Relaxed structures: LaBi3O8

Biaxial strain was applied to LaBi3O8 in the (100) plane. Positive strain is tensile. Indices refer to the conventional cell of the ordered crystal (Cm). The atoms and the rest of the lattice relaxed, so that the only stress is the imposed one.

LaBi3O8 (Cm), +1.5% biaxial strain in the (100) plane, relaxed in r2SCAN (VASP):
{"group": "Cm", "cell": {"a": 15.272, "b": 4.205, "c": 5.694, "beta": 90.65}, "sites": [["Bi", "2a", 0.0858, 0.5, 0.2886], ["Bi", "2a", 0.3117, 0.5, 0.3546], ["Bi", "2a", 0.413, 0, 0.785], ["La", "2a", 0.1802, 0, 0.8428], ["O", "2a", 0.0394, 0.5, 0.9256], ["O", "2a", 0.1027, 0, 0.2518], ["O", "2a", 0.1803, 0.5, 0.5644], ["O", "2a", 0.1995, 0.5, 0.0804], ["O", "2a", 0.2998, 0, 0.5553], ["O", "2a", 0.3232, 0, 0.0507], ["O", "2a", 0.3989, 0.5, 0.7336], ["O", "2a", 0.4653, 0, 0.4339]]}

LaBi3O8 (Cm), +1.5% biaxial strain in the (100) plane, relaxed in PBEsol (VASP):
{"group": "Cm", "cell": {"a": 15.255, "b": 4.199, "c": 5.672, "beta": 90.58}, "sites": [["Bi", "2a", 0.0859, 0.5, 0.2899], ["Bi", "2a", 0.3119, 0.5, 0.3559], ["Bi", "2a", 0.4132, 0, 0.7862], ["La", "2a", 0.1811, 0, 0.8456], ["O", "2a", 0.0407, 0.5, 0.9232], ["O", "2a", 0.1046, 0, 0.2489], ["O", "2a", 0.1804, 0.5, 0.5674], ["O", "2a", 0.1997, 0.5, 0.0779], ["O", "2a", 0.2994, 0, 0.5563], ["O", "2a", 0.3227, 0, 0.0541], ["O", "2a", 0.3971, 0.5, 0.7315], ["O", "2a", 0.4635, 0, 0.4301]]}

LaBi3O8 (Cm), +3% biaxial strain in the (100) plane, relaxed in r2SCAN (VASP):
{"group": "Cm", "cell": {"a": 15.129, "b": 4.267, "c": 5.778, "beta": 90.77}, "sites": [["Bi", "2a", 0.0863, 0.5, 0.2872], ["Bi", "2a", 0.3123, 0.5, 0.3657], ["Bi", "2a", 0.413, 0, 0.7829], ["La", "2a", 0.18, 0, 0.8498], ["O", "2a", 0.0394, 0.5, 0.9266], ["O", "2a", 0.1015, 0, 0.2456], ["O", "2a", 0.1806, 0.5, 0.564], ["O", "2a", 0.1998, 0.5, 0.082], ["O", "2a", 0.2994, 0, 0.5539], ["O", "2a", 0.3232, 0, 0.0448], ["O", "2a", 0.3987, 0.5, 0.7281], ["O", "2a", 0.4658, 0, 0.4361]]}

LaBi3O8 (Cm), +3% biaxial strain in the (100) plane, relaxed in PBEsol (VASP):
{"group": "Cm", "cell": {"a": 15.104, "b": 4.261, "c": 5.756, "beta": 90.68}, "sites": [["Bi", "2a", 0.0863, 0.5, 0.2883], ["Bi", "2a", 0.3124, 0.5, 0.366], ["Bi", "2a", 0.4131, 0, 0.784], ["La", "2a", 0.1808, 0, 0.8522], ["O", "2a", 0.0408, 0.5, 0.9243], ["O", "2a", 0.1032, 0, 0.2432], ["O", "2a", 0.1805, 0.5, 0.5669], ["O", "2a", 0.2001, 0.5, 0.0793], ["O", "2a", 0.2988, 0, 0.555], ["O", "2a", 0.3229, 0, 0.0489], ["O", "2a", 0.3974, 0.5, 0.7267], ["O", "2a", 0.4637, 0, 0.4321]]}

LaBi3O8 (Cm), +4.5% biaxial strain in the (100) plane, relaxed in r2SCAN (VASP):
{"group": "Cm", "cell": {"a": 15.0, "b": 4.33, "c": 5.862, "beta": 90.87}, "sites": [["Bi", "2a", 0.0866, 0.5, 0.2857], ["Bi", "2a", 0.3128, 0.5, 0.3763], ["Bi", "2a", 0.4131, 0, 0.7805], ["La", "2a", 0.1797, 0, 0.8567], ["O", "2a", 0.0394, 0.5, 0.9273], ["O", "2a", 0.1005, 0, 0.2406], ["O", "2a", 0.1807, 0.5, 0.5631], ["O", "2a", 0.2001, 0.5, 0.0834], ["O", "2a", 0.2992, 0, 0.5534], ["O", "2a", 0.3231, 0, 0.0384], ["O", "2a", 0.3986, 0.5, 0.7238], ["O", "2a", 0.4662, 0, 0.4376]]}

LaBi3O8 (Cm), +4.5% biaxial strain in the (100) plane, relaxed in PBEsol (VASP):
{"group": "Cm", "cell": {"a": 14.967, "b": 4.324, "c": 5.84, "beta": 90.79}, "sites": [["Bi", "2a", 0.0866, 0.5, 0.2866], ["Bi", "2a", 0.3128, 0.5, 0.3761], ["Bi", "2a", 0.4132, 0, 0.7815], ["La", "2a", 0.1805, 0, 0.8589], ["O", "2a", 0.041, 0.5, 0.9251], ["O", "2a", 0.102, 0, 0.2381], ["O", "2a", 0.1804, 0.5, 0.5659], ["O", "2a", 0.2006, 0.5, 0.0807], ["O", "2a", 0.2984, 0, 0.5544], ["O", "2a", 0.3229, 0, 0.0426], ["O", "2a", 0.3977, 0.5, 0.7233], ["O", "2a", 0.4638, 0, 0.4336]]}

LaBi3O8 (Cm), +4.5% biaxial strain in the (100) plane, other dimensions held, relaxed in r2SCAN (VASP):
{"group": "Cm", "cell": {"a": 15.435, "b": 4.33, "c": 5.862, "beta": 90.55}, "sites": [["Bi", "2a", 0.0868, 0.5, 0.2849], ["Bi", "2a", 0.3092, 0.5, 0.3792], ["Bi", "2a", 0.4133, 0, 0.7795], ["La", "2a", 0.1842, 0, 0.8587], ["O", "2a", 0.0356, 0.5, 0.9327], ["O", "2a", 0.1036, 0, 0.2412], ["O", "2a", 0.1806, 0.5, 0.561], ["O", "2a", 0.1977, 0.5, 0.0796], ["O", "2a", 0.3012, 0, 0.5532], ["O", "2a", 0.3234, 0, 0.0351], ["O", "2a", 0.3949, 0.5, 0.7195], ["O", "2a", 0.4695, 0, 0.4422]]}

LaBi3O8 (Cm), +4.5% biaxial strain in the (100) plane, other dimensions held, relaxed in PBEsol (VASP):
{"group": "Cm", "cell": {"a": 15.426, "b": 4.324, "c": 5.84, "beta": 90.5}, "sites": [["Bi", "2a", 0.0868, 0.5, 0.2856], ["Bi", "2a", 0.3088, 0.5, 0.3786], ["Bi", "2a", 0.4134, 0, 0.7804], ["La", "2a", 0.1853, 0, 0.861], ["O", "2a", 0.0369, 0.5, 0.9308], ["O", "2a", 0.1053, 0, 0.2385], ["O", "2a", 0.1802, 0.5, 0.5637], ["O", "2a", 0.1982, 0.5, 0.0773], ["O", "2a", 0.3004, 0, 0.5541], ["O", "2a", 0.3233, 0, 0.0391], ["O", "2a", 0.3937, 0.5, 0.7192], ["O", "2a", 0.4676, 0, 0.4385]]}
